Relaxed structures: Hf2CN

Superlattices of Hf2CN and Zr2CN were built with (100) interfaces. Each has n planes of Hf and then n of Zr, and n was varied. Indices refer to the conventional cell of the ordered crystal (C2/m). On the cubic axes of the simpler crystal in which C and N aren't told apart, (100) is of the type {111}. Each stands free: its atoms and lattice relaxed, so the two kinds of layer share one in-plane lattice. The two pure crystals are given unstrained, in the same structure.

HfZrCN (C2/m), 1 + 1 superlattice, relaxed in r2SCAN:
{"group": "C2/m", "cell": {"a": 10.835, "b": 3.265, "c": 5.654, "beta": 100.04}, "sites": [["C", "4i", 0.1278, 0.5, 0.8734], ["Hf", "4i", 0.2492, 0, 0.7525], ["N", "4i", 0.1269, 0, 0.3784], ["Zr", "2a", 0, 0, 0], ["Zr", "2d", 0, 0.5, 0.5]]}

HfZrCN (C2/m), 1 + 1 superlattice, relaxed in PBE:
{"group": "C2/m", "cell": {"a": 10.858, "b": 3.273, "c": 5.666, "beta": 100.04}, "sites": [["C", "4i", 0.1274, 0.5, 0.8736], ["Hf", "4i", 0.2493, 0, 0.7523], ["N", "4i", 0.1265, 0, 0.3779], ["Zr", "2a", 0, 0, 0], ["Zr", "2d", 0, 0.5, 0.5]]}

HfZrCN (Pm), 2 + 2 superlattice, relaxed in r2SCAN:
{"group": "Pm", "cell": {"a": 5.65, "b": 3.268, "c": 10.833, "beta": 99.96}, "sites": [["C", "1a", 0.1274, 0, 0.3744], ["C", "1a", 0.8718, 0, 0.6219], ["C", "1b", 0.1266, 0.5, 0.8739], ["C", "1b", 0.8739, 0.5, 0.1298], ["Hf", "1a", 0.4994, 0, 0.4996], ["Hf", "1a", 0.7532, 0, 0.2493], ["Hf", "1b", 0.2471, 0.5, 0.2515], ["Hf", "1b", 0.9999, 0.5, 0.4995], ["N", "1a", 0.3795, 0, 0.1287], ["N", "1a", 0.6235, 0, 0.877], ["N", "1b", 0.3753, 0.5, 0.618], ["N", "1b", 0.6219, 0.5, 0.3763], ["Zr", "1a", 0.0001, 0, 0.0005], ["Zr", "1a", 0.2477, 0, 0.7505], ["Zr", "1b", 0.5006, 0.5, 0.0004], ["Zr", "1b", 0.7521, 0.5, 0.7488]]}

HfZrCN (Pm), 2 + 2 superlattice, relaxed in PBE:
{"group": "Pm", "cell": {"a": 5.662, "b": 3.276, "c": 10.857, "beta": 99.97}, "sites": [["C", "1a", 0.1272, 0, 0.3744], ["C", "1a", 0.8723, 0, 0.6226], ["C", "1b", 0.1264, 0.5, 0.8739], ["C", "1b", 0.874, 0.5, 0.129], ["Hf", "1a", 0.4994, 0, 0.4998], ["Hf", "1a", 0.7529, 0, 0.2493], ["Hf", "1b", 0.2473, 0.5, 0.2513], ["Hf", "1b", 0, 0.5, 0.4996], ["N", "1a", 0.3789, 0, 0.128], ["N", "1a", 0.6237, 0, 0.8769], ["N", "1b", 0.3753, 0.5, 0.6189], ["N", "1b", 0.6222, 0.5, 0.3762], ["Zr", "1a", 0.0001, 0, 0.0003], ["Zr", "1a", 0.2479, 0, 0.7505], ["Zr", "1b", 0.5005, 0.5, 0.0002], ["Zr", "1b", 0.7519, 0.5, 0.749]]}
